Crystal record: Y2Co3Rh (R-3m)

This crystal was built from Y2Ir3Rh (R-3m) by replacing Ir by Co.

Our DFT code relaxed the cell in PBEsol, with our DFT code's soft PAW datasets, plane waves to 420 eV, Gaussian smearing of 0.1 eV. A copy was also relaxed with the machine-learned potential MACE-MPA-0, r2SCAN (our DFT code) and SOGGA11 (VASP).

Computing times, on virtual CPUs of a shared Intel Xeon server
Method | k-points | One run
PBEsol (our DFT code) | 9×9×9 | 95 s on 1 CPU
SOGGA11 (VASP) | 9×9×9 | not given
r2SCAN (our DFT code) | 9×9×9 | 2.2 min on 1 CPU
MACE-MPA-0 | n/a | under 1 s on 1 CPU
PBEsol+DMFT (w2dynamics) | 8×8×8 | not given
One run is the wall time to compute the 6-atom cell from scratch, at fixed geometry with those k-points, plus any analysis of its bands, orbitals and charges, which differs between methods. DMFT's k-points and times are for primitive cells, which can have fewer atoms, and one run covers its bands and all the iterations of its loop.

SOGGA11 is a GGA of the Minnesota family, which keeps the gradient expansion to second order and was otherwise fitted to molecules. The density of states is a broadened average over interpolated bands, and can be 20% or more from the value at the Fermi level itself. Bulk Y2Co3Rh was computed with parallel spins. At its relaxed geometry under PBEsol, one antiparallel start ends about 20 meV per magnetic atom lower, so the moment, gap and stability given are not the ground state's.

The crystal is trigonal (R-3m). Its primitive cell in POSCAR format:
Y2Co3Rh
1.0
2.4721 1.4273 4.3209
-2.4721 1.4273 4.3209
0 -2.8546 4.3209
Y Rh Co
2 1 3
Direct
0.3789 0.3789 0.3789
0.6211 0.6211 0.6211
0 0 0
0 0 0.5
0.5 0 0
0 0.5 0

At 0 K, PBEsol finds no imaginary vibration at the zone centre.

Property | PBEsol | MACE-MPA-0 | r2SCAN | SOGGA11
Formation energy (eV/atom) | −0.338 | −0.336 | n/a | n/a
Spin moment per atom (μB) | 0.39 | n/a | 0.63 | 0.56
Volume per atom (Å³) | 15.25 | 16.20 | n/a | n/a
Bulk modulus (GPa) | 115 | 111 | n/a | n/a
Density of states within 0.4 eV of E_F (states/eV per atom) | 1.14 | n/a | 0.66 | 1.20
Shear modulus (GPa) | 46 | 35 | n/a | n/a

It has no band gap in PBEsol, and the states at the Fermi level are mainly Co d. Local-orbital LDA in the program SIESTA disagrees on the spin moment per atom, giving 0.00 μB. Dynamical mean-field theory (PBEsol+DMFT in w2dynamics; U = 7.3 eV and J = 0.88 eV on Co d; U = 4.5 eV and J = 0.67 eV on Rh d) describes the paramagnet at 600 K. Such results depend on U and J. The paramagnet is a Fermi liquid. It has a mass enhancement of 1.7 and no large unscreened d moment.